Crystal record: Pt12Pd2Au (C2/m)

Pt12Pd2Au was modelled from Pt4Pd (R-3m; itself made from Pt by substitution) by replacing 33.3% of the Pd by Au in an ordered pattern.

The geometry is from PBE (VASP, 450 eV cutoff) under symmetry constraints. Values from the machine-learned potential SevenNet-l3i5 follow a separate relaxation.

Computing times, on virtual CPUs of a shared server
Method | k-points | One run
PBE (VASP) | 7×7×3 | not given
r2SCAN (Quantum ESPRESSO) | 7×7×3 | 23 min on 16 CPUs
SevenNet-l3i5 | n/a | 1.1 s on 1 CPU
One run is the wall time to compute the 15-atom cell from scratch, at fixed geometry with those k-points, plus any analysis of its bands, orbitals and charges, which differs between methods.

The density of states is a broadened average over interpolated bands, and can be 20% or more from the value at the Fermi level itself. The orbitals' densities at the program's own Fermi level add up to more than the PBE density of states. Two such values in three are over 10% too low, and some by half.

data_Pt12Pd2Au
_symmetry_space_group_name_H-M 'C2/m'
_symmetry_Int_Tables_number 12
_cell_length_a 4.853
_cell_length_b 8.412
_cell_length_c 11.644
_cell_angle_alpha 90
_cell_angle_beta 97.99
_cell_angle_gamma 90
loop_
_atom_site_label
_atom_site_fract_x
_atom_site_fract_y
_atom_site_fract_z
Au1 0 0 0
Pd1 0 0.3334 0
Pt1 0.3995 0.3323 0.2008
Pt2 0.403 0 0.201
Pt3 0.1992 0 0.5993
Pt4 0.3003 0.1665 0.4006

At 0 K, SevenNet-l3i5 finds no imaginary vibration in a supercell of 60 atoms. Its PBE energy of mixing from Pt4Pd and Pt4Au in the R-3m structure is −5 meV/atom.

Property | PBE | SevenNet-l3i5
Formation energy (eV/atom) | −0.004 | −0.015
Volume per atom (Å³) | 15.69 | 15.81
Bulk modulus (GPa) | n/a | 231
Density of states within 0.4 eV of E_F (states/eV per atom) | 1.47 | n/a

It has no band gap in PBE, and the states at the Fermi level are mainly Pt d.